Magnetic moments of Fe5BiO8 (R-3m)

The starting structure is that of Co4CrSbO8 (C2/m), with Cr replaced by Fe, Co replaced by Fe, and Sb replaced by Bi.

VASP relaxed the atoms and the lattice in PBE+U, with PBE PAW potentials (O, Fe_pv, Bi), a 520 eV cutoff, Gaussian smearing of 0.05 eV, U = 5.3 eV on Fe d and 5×5×5 k-points along the computed cell's own vectors. r2SCAN was run once at that geometry, with no U, from the same starting spins. The spins are collinear and spin–orbit coupling is left out, so no moment has an orbital part. An atom's moment is the part within a sphere round it, so the atoms' moments needn't add up to the cell's. In a test, such moments on V to Ni lay typically 0.2 to 0.4 μB from measured ordered moments. In a test, a search of spin orders like the one below ended with antiparallel spins for three in four known antiferromagnets, and with parallel ones for seven in eight ferromagnets.

Computing times, on virtual CPUs of a shared server
Method | k-points | Work | Runs | Total CPU time
PBE+U (VASP) | 5×5×5 | 1 cell of 14 atoms, relaxed | 20 | 18 h
r2SCAN (VASP) | 5×5×5 | 1 cell of 14 atoms, fixed geometry | 1 | 33 min
A total includes any relaxation, mostly from another method's geometry, and further runs for band edges, spin states, other properties or references, whose cells and meshes can differ.

In a metal, r2SCAN tends to overstate moments. The PBE+U formation energy is against the pure elements, each relaxed by the same method but with no U on Fe. It includes the fitted corrections of Wang et al. (2021) that the Materials Project uses: −0.687 eV for each O and −2.256 eV for each Fe. In a test on known compounds, such values lay typically 0.05 eV per atom from measured enthalpies, and over 0.18 in one case of ten. It doesn't show whether the crystal is stable against other compounds.

The crystal is trigonal (R-3m). Its 14-atom cell in POSCAR format:
Fe5BiO8
1.0
5.3748 -3.1032 -0.0331
5.3748 3.1032 -0.0331
-3.5516 0 5.1586
O Fe Bi
8 5 1
Direct
0.2448 0.2448 0.7343
0.2554 0.2554 0.2616
0.7507 0.2554 0.2616
0.2554 0.7507 0.2616
0.7552 0.7552 0.2657
0.7446 0.7446 0.7384
0.2493 0.7446 0.7384
0.7446 0.2493 0.7384
0 0 0.5
0.3716 0.3716 0.1148
0.6284 0.6284 0.8852
0.5 0 0.5
0 0.5 0.5
0 0 0

Spin moments in μB, in the same order of atoms:
PBE+U: −0.04 0.01 0.01 0.01 −0.04 0.01 0.01 0.01 3.73 −4.15 −4.15 3.73 3.73 0.03
r2SCAN: 0.01 −0.04 −0.04 −0.04 0.01 −0.04 −0.04 −0.04 3.74 −3.93 −3.93 3.74 3.74 −0.07

Property | Method and value
Net spin moment of the 14-atom cell | PBE+U gives 2.95 μB, r2SCAN gives 3.00 μB
Formation energy | PBE+U gives −1.557 eV/atom
Volume | PBE+U gives 12.24 Å³ per atom

In PBE+U the state given has antiparallel spins that don't cancel, and no gap or one of under 0.1 eV. Its spins started with sizes of 5 μB on Fe. The crystal was first relaxed from a start with parallel spins, and two other patterns of signs were then tried at that geometry. The lower lay 113 meV per atom of Fe below the first state, so it was relaxed in its turn and is the one given. The first had parallel spins, with a net moment of 21.17 μB for this cell. An order that wasn't tried may lie lower. The relaxation kept the symmetry of the atoms and their starting spins. Any distortions of under 0.02 Å were then averaged out. The crystal started in the space group C2/m and ended in R-3m. That change may belong to this one state at 0 K, and need not be seen in a sample.